Relaxed structures: In3PSb2

The amount of Ge in In3PSb2 was varied, by putting it in place of one Sb atom (site 2 of 2) in cells of 54, 24 and 12 atoms. In each cell the atoms and the lattice relaxed.

In3PSb2 (P3m1), relaxed in LDA (GPAW):
{"group": "P3m1", "cell": {"a": 4.399, "c": 10.807}, "sites": [["In", "1a", 0, 0, 0.6486], ["In", "1b", "1/3", "2/3", 0.999], ["In", "1c", "2/3", "1/3", 0.3509], ["P", "1a", 0, 0, 0.4152], ["Sb", "1b", "1/3", "2/3", 0.7432], ["Sb", "1c", "2/3", "1/3", 0.0931]]}

In3PSb2 (P3m1), relaxed in r2SCAN+D3(BJ) (VASP):
{"group": "P3m1", "cell": {"a": 4.46, "c": 10.956}, "sites": [["In", "1a", 0, 0, 0.6484], ["In", "1b", "1/3", "2/3", 0.999], ["In", "1c", "2/3", "1/3", 0.3509], ["P", "1a", 0, 0, 0.4157], ["Sb", "1b", "1/3", "2/3", 0.743], ["Sb", "1c", "2/3", "1/3", 0.0931]]}

Ge substituting for Sb (site 2 of 2) in In3PSb2 (P3m1), 5.56% Ge, relaxed in r2SCAN (our DFT code):
{"group": "R3m", "cell": {"a": 13.387, "c": 33.063}, "sites": [["Ge", "3a", 0, 0, 0.9208], ["In", "3a", 0, 0, 0.0007], ["In", "3a", 0, 0, 0.3392], ["In", "3a", 0, 0, 0.6725], ["In", "9b", 0.1034, 0.2068, 0.8906], ["In", "9b", 0.1101, 0.555, 0.2222], ["In", "9b", 0.1108, 0.5554, 0.8881], ["In", "9b", 0.2201, 0.1101, 0.7717], ["In", "9b", 0.2217, 0.4433, 0.7709], ["In", "9b", 0.2218, 0.1109, 0.438], ["In", "18c", 0.0005, 0.3345, 0.3388], ["P", "9b", 0.2218, 0.1109, 0.027], ["P", "9b", 0.222, 0.111, 0.6943], ["P", "9b", 0.2221, 0.4441, 0.0274], ["Sb", "3a", 0, 0, 0.2533], ["Sb", "3a", 0, 0, 0.5867], ["Sb", "9b", 0.1102, 0.5551, 0.1369], ["Sb", "9b", 0.1109, 0.5554, 0.4716], ["Sb", "9b", 0.1109, 0.2219, 0.1364], ["Sb", "18c", 0.0009, 0.3361, 0.5864]]}

Ge substituting for Sb (site 2 of 2) in In3PSb2 (P3m1), 5.56% Ge, relaxed in PBEsol (our DFT code):
{"group": "R3m", "cell": {"a": 13.307, "c": 32.901}, "sites": [["Ge", "3a", 0, 0, 0.0789], ["In", "3a", 0, 0, 0.3274], ["In", "3a", 0, 0, 0.6607], ["In", "3a", 0, 0, 0.9989], ["In", "9b", 0.1099, 0.555, 0.5626], ["In", "9b", 0.11, 0.22, 0.2285], ["In", "9b", 0.1108, 0.2217, 0.5621], ["In", "9b", 0.2068, 0.1034, 0.1095], ["In", "9b", 0.2216, 0.4433, 0.1112], ["In", "9b", 0.2221, 0.4441, 0.4453], ["In", "18c", 0.001, 0.3338, 0.9944], ["P", "9b", 0.1108, 0.5554, 0.3061], ["P", "9b", 0.1108, 0.2217, 0.9731], ["P", "9b", 0.111, 0.222, 0.3058], ["Sb", "3a", 0, 0, 0.4133], ["Sb", "3a", 0, 0, 0.7466], ["Sb", "9b", 0.2217, 0.4434, 0.1964], ["Sb", "9b", 0.2219, 0.1109, 0.8635], ["Sb", "9b", 0.2221, 0.4441, 0.8617], ["Sb", "18c", 0.003, 0.3342, 0.7469]]}

Ge substituting for Sb (site 2 of 2) in In3PSb2 (P3m1), 12.5% Ge, relaxed in r2SCAN (our DFT code):
{"group": "P3m1", "cell": {"a": 8.873, "c": 11.025}, "sites": [["Ge", "1a", 0, 0, 0.0965], ["In", "1a", 0, 0, 0.3362], ["In", "1b", "1/3", "2/3", 0.001], ["In", "1c", "2/3", "1/3", 0.6485], ["In", "3d", 0.0016, 0.5008, 0.3496], ["In", "3d", 0.166, 0.332, 0.6453], ["In", "3d", 0.3118, 0.1559, 0.0033], ["P", "1c", "2/3", "1/3", 0.4167], ["P", "3d", 0.1659, 0.3318, 0.4142], ["Sb", "1b", "1/3", "2/3", 0.7449], ["Sb", "3d", 0.3324, 0.1662, 0.7476], ["Sb", "3d", 0.5025, 0.0051, 0.0922]]}

Ge substituting for Sb (site 2 of 2) in In3PSb2 (P3m1), 12.5% Ge, relaxed in PBEsol (our DFT code):
{"group": "P3m1", "cell": {"a": 8.819, "c": 10.976}, "sites": [["Ge", "1a", 0, 0, 0.0978], ["In", "1a", 0, 0, 0.3376], ["In", "1b", "1/3", "2/3", 0.0018], ["In", "1c", "2/3", "1/3", 0.648], ["In", "3d", 0.0014, 0.5007, 0.3496], ["In", "3d", 0.1662, 0.3324, 0.6448], ["In", "3d", 0.3112, 0.1556, 0.0028], ["P", "1c", "2/3", "1/3", 0.4164], ["P", "3d", 0.1659, 0.3319, 0.4138], ["Sb", "1b", "1/3", "2/3", 0.7458], ["Sb", "3d", 0.3323, 0.1662, 0.7476], ["Sb", "3d", 0.503, 0.006, 0.0922]]}

Ge substituting for Sb (site 2 of 2) in In3PSb2 (P3m1), 25% Ge, relaxed in r2SCAN (our DFT code):
12
Lattice="2.1997 -3.8099 0 -4.3993 0 0 0 0 -22.1044" pbc="T T T"
Sb 0 0 -19.413
In 0 -2.54 -18.262
P 0 -2.54 -15.695
In -2.2 -1.27 -14.952
Sb -2.2 -1.27 -12.104
In 0 0 -10.989
Sb 0 0 -8.189
In 0 -2.54 -7.03
P 0 -2.54 -4.511
In -2.2 -1.27 -3.687
Ge -2.2 -1.27 -1.038
In 0 0 -0.178

Ge substituting for Sb (site 2 of 2) in In3PSb2 (P3m1), 25% Ge, relaxed in PBEsol (our DFT code):
12
Lattice="2.1863 -3.7867 0 -4.3726 0 0 0 0 -22.0087" pbc="T T T"
Sb 0 0 -19.342
In 0 -2.524 -18.179
P 0 -2.524 -15.626
In -2.186 -1.262 -14.893
Sb -2.186 -1.262 -12.058
In 0 0 -10.939
Sb 0 0 -8.153
In 0 -2.524 -6.991
P 0 -2.524 -4.481
In -2.186 -1.262 -3.67
Ge -2.186 -1.262 -1.029
In 0 0 -0.186

Ge substituting for Sb (site 2 of 2) in In3PSb2 (P3m1), 25% Ge, relaxed in LDA (GPAW):
12
Lattice="2.159 -3.7395 0 -4.318 0 0 0 0 -21.6836" pbc="T T T"
Sb 0 0 -19.061
In 0 -2.493 -17.923
P 0 -2.493 -15.398
In -2.159 -1.247 -14.671
Sb -2.159 -1.247 -11.878
In 0 0 -10.778
Sb 0 0 -8.032
In 0 -2.493 -6.894
P 0 -2.493 -4.409
In -2.159 -1.247 -3.607
Ge -2.159 -1.247 -1.002
In 0 0 -0.187

Ge substituting for Sb (site 2 of 2) in In3PSb2 (P3m1), 25% Ge, relaxed in r2SCAN+D3(BJ) (VASP):
12
Lattice="2.1865 -3.7872 0 -4.3731 0 0 0 0 -22.0162" pbc="T T T"
Sb 0 0 -19.34
In 0 -2.525 -18.186
P 0 -2.525 -15.631
In -2.187 -1.262 -14.895
Sb -2.187 -1.262 -12.062
In 0 0 -10.944
Sb 0 0 -8.158
In 0 -2.525 -6.997
P 0 -2.525 -4.49
In -2.187 -1.262 -3.67
Ge -2.187 -1.262 -1.035
In 0 0 -0.177
